Relaxed structures: BeCdZnSe3

Films of BeCdZnSe3 with (11-20) faces were cut to different thicknesses. Each has the bulk's composition, and bare surfaces. Indices refer to the conventional cell of the ordered crystal (P3m1). The in-plane lattice was held at the bulk's, and all atoms relaxed.

BeCdZnSe3 (P3m1), relaxed in r2SCAN (VASP):
{"group": "P3m1", "cell": {"a": 3.979, "c": 9.96}, "sites": [["Be", "1a", 0, 0, 0.989], ["Cd", "1b", "1/3", "2/3", 0.3184], ["Se", "1a", 0, 0, 0.767], ["Se", "1b", "1/3", "2/3", 0.0545], ["Se", "1c", "2/3", "1/3", 0.4389], ["Zn", "1c", "2/3", "1/3", 0.6821]]}

The (11-20) surface of BeCdZnSe3 (P3m1), 4.0 Å film, relaxed in r2SCAN (VASP):
12
Lattice="9.9596 0 0 0 6.8923 0 0 0 14.9778" pbc="T T F"
Se 5.482 5.931 6.065
Se 2.26 3.518 6.352
Se 9.268 1.42 6.684
Zn 3.347 5.529 7.084
Be 0.274 3.311 7.193
Cd 6.758 0.967 7.251
Cd 6.758 4.413 7.727
Be 0.274 6.757 7.785
Zn 3.347 2.083 7.894
Se 9.268 4.866 8.294
Se 2.26 0.072 8.626
Se 5.482 2.485 8.913

The (11-20) surface of BeCdZnSe3 (P3m1), 4.0 Å film, relaxed in PBEsol (VASP):
12
Lattice="9.8927 0 0 0 6.8499 0 0 0 14.9778" pbc="T T F"
Se 5.45 5.901 6.066
Se 2.241 3.494 6.337
Se 9.205 1.407 6.654
Zn 3.325 5.491 7.095
Be 0.269 3.288 7.202
Cd 6.715 0.968 7.258
Cd 6.715 4.393 7.72
Be 0.269 6.713 7.776
Zn 3.325 2.066 7.883
Se 9.205 4.832 8.324
Se 2.241 0.069 8.641
Se 5.45 2.476 8.911

The (11-20) surface of BeCdZnSe3 (P3m1), 5.9 Å film, relaxed in r2SCAN (VASP):
18
Lattice="9.9596 0 0 0 6.8923 0 0 0 16.9556" pbc="T T F"
Se 5.633 5.668 6.109
Se 2.244 3.476 6.363
Se 9.416 1.28 6.587
Cd 6.847 0.969 6.73
Zn 3.362 5.541 6.835
Be 0.212 3.286 7.057
Se 2.324 0.102 8.478
Be 0.062 0.185 8.478
Se 5.5 2.385 8.478
Zn 3.034 2.477 8.478
Cd 6.543 4.795 8.478
Se 9.274 4.753 8.478
Be 0.212 3.286 9.898
Zn 3.362 5.541 10.12
Cd 6.847 0.969 10.225
Se 9.416 1.28 10.369
Se 2.244 3.476 10.592
Se 5.633 5.668 10.846

The (11-20) surface of BeCdZnSe3 (P3m1), 5.9 Å film, relaxed in PBEsol (VASP):
18
Lattice="9.8927 0 0 0 6.8499 0 0 0 16.9556" pbc="T T F"
Se 5.609 5.633 6.115
Se 2.23 3.442 6.359
Se 9.359 1.268 6.589
Cd 6.805 0.96 6.774
Zn 3.351 5.495 6.861
Be 0.21 3.268 7.086
Se 2.3 0.101 8.478
Be 0.049 0.177 8.478
Se 5.452 2.39 8.478
Zn 2.992 2.464 8.478
Se 9.203 4.748 8.478
Cd 6.492 4.786 8.478
Be 0.21 3.268 9.87
Zn 3.351 5.495 10.095
Cd 6.805 0.96 10.181
Se 9.359 1.268 10.366
Se 2.23 3.442 10.597
Se 5.609 5.633 10.84

The (11-20) surface of BeCdZnSe3 (P3m1), 7.9 Å film, relaxed in r2SCAN (VASP):
24
Lattice="9.9596 0 0 0 6.8923 0 0 0 18.9333" pbc="T T F"
Se 5.572 5.723 5.965
Se 2.256 3.452 6.344
Se 9.413 1.27 6.671
Cd 6.847 0.912 6.823
Zn 3.373 5.496 6.901
Be 0.267 3.256 7.156
Cd 6.644 4.73 8.163
Zn 3.129 2.37 8.338
Be 0.069 0.111 8.466
Se 2.319 0.053 8.518
Se 5.571 2.369 8.539
Se 9.318 4.718 8.52
Se 9.318 1.272 10.413
Se 2.319 3.499 10.415
Se 5.571 5.815 10.394
Be 0.069 3.558 10.467
Zn 3.129 5.816 10.596
Cd 6.644 1.284 10.771
Be 0.267 6.702 11.778
Zn 3.373 2.05 12.032
Cd 6.847 4.358 12.111
Se 9.413 4.716 12.263
Se 2.256 0.006 12.589
Se 5.572 2.277 12.968

The (11-20) surface of BeCdZnSe3 (P3m1), 7.9 Å film, relaxed in PBEsol (VASP):
24
Lattice="9.8927 0 0 0 6.8499 0 0 0 18.9333" pbc="T T F"
Se 5.548 5.683 5.971
Se 2.241 3.429 6.341
Se 9.359 1.253 6.676
Cd 6.812 0.886 6.873
Zn 3.359 5.467 6.917
Be 0.267 3.233 7.187
Cd 6.595 4.695 8.162
Zn 3.098 2.378 8.346
Be 0.055 0.11 8.483
Se 2.297 0.064 8.524
Se 9.248 4.699 8.537
Se 5.532 2.353 8.556
Se 9.248 1.274 10.396
Be 0.055 3.535 10.45
Se 2.297 3.489 10.41
Se 5.532 5.778 10.377
Zn 3.098 5.803 10.587
Cd 6.595 1.27 10.771
Be 0.267 6.658 11.746
Zn 3.359 2.042 12.016
Cd 6.812 4.311 12.061
Se 9.359 4.677 12.258
Se 2.241 0.005 12.592
Se 5.548 2.258 12.963
